Relaxed structures: SrHfO3

In SrHfO3, every Hf atom was replaced by Ti, Zr or Sn. Each began in the structure of SrHfO3, and the atoms and the lattice relaxed within its symmetry.

SrTiO3 (Pm-3m), held on the lattice of SrHfO3, relaxed in PBEsol (VASP):
{"group": "Pm-3m", "cell": {"a": 4.096}, "sites": [["O", "3d", 0, 0, 0.5], ["Sr", "1b", 0.5, 0.5, 0.5], ["Ti", "1a", 0, 0, 0]]}
